Relaxed structures: BeAl2SiN4

In BeAl2SiN4, one Al atom in 16 was replaced by Ga, Sn or Pb. All runs used one cell of 64 atoms, in which the atoms and the lattice relaxed.

Ga substituting for Al in BeAl2SiN4 (I-42m), 1 in 16, relaxed in r2SCAN:
{"group": "P-4", "cell": {"a": 8.447, "c": 8.456}, "sites": [["Al", "1b", 0, 0, 0.5], ["Al", "1c", 0.5, 0.5, 0], ["Al", "1d", 0.5, 0.5, 0.5], ["Al", "2g", 0, 0.5, 0], ["Al", "2g", 0, 0.5, 0.4996], ["Al", "4h", 0.2501, 0.2502, 0.5001], ["Al", "4h", 0.2505, 0.2506, 0.9999], ["Be", "4h", 0.0006, 0.2507, 0.2507], ["Be", "4h", 0.2502, 0.4999, 0.7497], ["Ga", "1a", 0, 0, 0], ["N", "4h", 0.1214, 0.3715, 0.867], ["N", "4h", 0.1217, 0.1285, 0.6329], ["N", "4h", 0.1219, 0.6277, 0.6325], ["N", "4h", 0.1256, 0.8693, 0.8631], ["N", "4h", 0.1283, 0.6217, 0.133], ["N", "4h", 0.1286, 0.3787, 0.3672], ["N", "4h", 0.3719, 0.6218, 0.3669], ["N", "4h", 0.372, 0.3786, 0.1331], ["Si", "4h", 0.0001, 0.7493, 0.749], ["Si", "4h", 0.2502, 0.5001, 0.25]]}

Ga substituting for Al in BeAl2SiN4 (I-42m), 1 in 16, relaxed in PBEsol:
{"group": "P-4", "cell": {"a": 8.449, "c": 8.471}, "sites": [["Al", "1b", 0, 0, 0.5], ["Al", "1c", 0.5, 0.5, 0], ["Al", "1d", 0.5, 0.5, 0.5], ["Al", "2g", 0, 0.5, 0], ["Al", "2g", 0, 0.5, 0.4997], ["Al", "4h", 0.2501, 0.2502, 0.5001], ["Al", "4h", 0.2505, 0.2506, 0.9999], ["Be", "4h", 0.0005, 0.2508, 0.2507], ["Be", "4h", 0.2501, 0.4999, 0.7498], ["Ga", "1a", 0, 0, 0], ["N", "4h", 0.122, 0.3721, 0.8664], ["N", "4h", 0.1223, 0.1279, 0.6334], ["N", "4h", 0.1225, 0.6272, 0.6331], ["N", "4h", 0.126, 0.8701, 0.8628], ["N", "4h", 0.1277, 0.6223, 0.1336], ["N", "4h", 0.128, 0.3781, 0.3667], ["N", "4h", 0.3724, 0.6223, 0.3664], ["N", "4h", 0.3726, 0.378, 0.1336], ["Si", "4h", 0.0001, 0.7493, 0.7491], ["Si", "4h", 0.2502, 0.5001, 0.25]]}

Sn substituting for Al in BeAl2SiN4 (I-42m), 1 in 16, relaxed in r2SCAN:
{"group": "P-4", "cell": {"a": 8.487, "c": 8.463}, "sites": [["Al", "1b", 0, 0, 0.5], ["Al", "1c", 0.5, 0.5, 0], ["Al", "1d", 0.5, 0.5, 0.5], ["Al", "2g", 0, 0.5, 0.0006], ["Al", "2g", 0, 0.5, 0.4983], ["Al", "4h", 0.2505, 0.2506, 0.5002], ["Al", "4h", 0.2547, 0.2547, 0.9988], ["Be", "4h", 0.0002, 0.2553, 0.2545], ["Be", "4h", 0.2515, 0.4997, 0.7485], ["N", "4h", 0.1212, 0.3716, 0.8673], ["N", "4h", 0.1213, 0.1288, 0.633], ["N", "4h", 0.1225, 0.626, 0.6308], ["N", "4h", 0.1284, 0.6216, 0.1333], ["N", "4h", 0.1287, 0.379, 0.3675], ["N", "4h", 0.1321, 0.8624, 0.8572], ["N", "4h", 0.372, 0.6218, 0.3672], ["N", "4h", 0.3732, 0.3798, 0.1339], ["Si", "4h", 0.0007, 0.2552, 0.7453], ["Si", "4h", 0.2507, 0.5003, 0.2507], ["Sn", "1a", 0, 0, 0]]}

Sn substituting for Al in BeAl2SiN4 (I-42m), 1 in 16, relaxed in PBEsol:
{"group": "P-4", "cell": {"a": 8.489, "c": 8.475}, "sites": [["Al", "1b", 0, 0, 0.5], ["Al", "1c", 0.5, 0.5, 0], ["Al", "1d", 0.5, 0.5, 0.5], ["Al", "2g", 0, 0.5, 0.0007], ["Al", "2g", 0, 0.5, 0.4983], ["Al", "4h", 0.2505, 0.2506, 0.5002], ["Al", "4h", 0.2547, 0.2547, 0.9988], ["Be", "4h", 0.0001, 0.7449, 0.2544], ["Be", "4h", 0.2514, 0.4996, 0.7486], ["N", "4h", 0.1218, 0.3722, 0.8668], ["N", "4h", 0.1219, 0.1282, 0.6336], ["N", "4h", 0.1231, 0.6254, 0.6314], ["N", "4h", 0.1278, 0.6222, 0.1339], ["N", "4h", 0.1282, 0.3784, 0.367], ["N", "4h", 0.1327, 0.863, 0.8567], ["N", "4h", 0.3725, 0.6224, 0.3666], ["N", "4h", 0.3738, 0.3791, 0.1345], ["Si", "4h", 0.0008, 0.2552, 0.7453], ["Si", "4h", 0.2507, 0.5003, 0.2508], ["Sn", "1a", 0, 0, 0]]}

Pb substituting for Al in BeAl2SiN4 (I-42m), 1 in 16, spin-polarized, relaxed in r2SCAN:
{"group": "P-4", "cell": {"a": 8.505, "c": 8.519}, "sites": [["Al", "1b", 0, 0, 0.5], ["Al", "1c", 0.5, 0.5, 0], ["Al", "1d", 0.5, 0.5, 0.5], ["Al", "2g", 0, 0.5, 0.0001], ["Al", "2g", 0, 0.5, 0.4966], ["Al", "4h", 0.2508, 0.2512, 0.5003], ["Al", "4h", 0.2542, 0.2548, 0.0006], ["Be", "4h", 0.0045, 0.2554, 0.2553], ["Be", "4h", 0.2514, 0.4991, 0.7475], ["N", "4h", 0.1199, 0.3704, 0.867], ["N", "4h", 0.1202, 0.1307, 0.6317], ["N", "4h", 0.1228, 0.6232, 0.6277], ["N", "4h", 0.129, 0.6213, 0.1327], ["N", "4h", 0.1305, 0.3816, 0.3684], ["N", "4h", 0.1432, 0.8532, 0.844], ["N", "4h", 0.3723, 0.6218, 0.3671], ["N", "4h", 0.3739, 0.3817, 0.1337], ["Pb", "1a", 0, 0, 0], ["Si", "4h", 0.0023, 0.7437, 0.7433], ["Si", "4h", 0.2513, 0.501, 0.2502]]}

Pb substituting for Al in BeAl2SiN4 (I-42m), 1 in 16, spin-polarized, relaxed in PBEsol:
{"group": "P-4", "cell": {"a": 8.505, "c": 8.532}, "sites": [["Al", "1b", 0, 0, 0.5], ["Al", "1c", 0.5, 0.5, 0], ["Al", "1d", 0.5, 0.5, 0.5], ["Al", "2g", 0, 0.5, 0.0003], ["Al", "2g", 0, 0.5, 0.4968], ["Al", "4h", 0.2509, 0.2511, 0.5001], ["Al", "4h", 0.2541, 0.2546, 0.0005], ["Be", "4h", 0.0034, 0.2554, 0.2555], ["Be", "4h", 0.2513, 0.4991, 0.7479], ["N", "4h", 0.1206, 0.3712, 0.8665], ["N", "4h", 0.121, 0.13, 0.6323], ["N", "4h", 0.1233, 0.6227, 0.6285], ["N", "4h", 0.1284, 0.622, 0.1334], ["N", "4h", 0.1299, 0.381, 0.368], ["N", "4h", 0.1435, 0.8541, 0.8437], ["N", "4h", 0.3729, 0.6223, 0.3666], ["N", "4h", 0.3745, 0.3809, 0.1342], ["Pb", "1a", 0, 0, 0], ["Si", "4h", 0.002, 0.7438, 0.7435], ["Si", "4h", 0.2513, 0.5009, 0.2503]]}
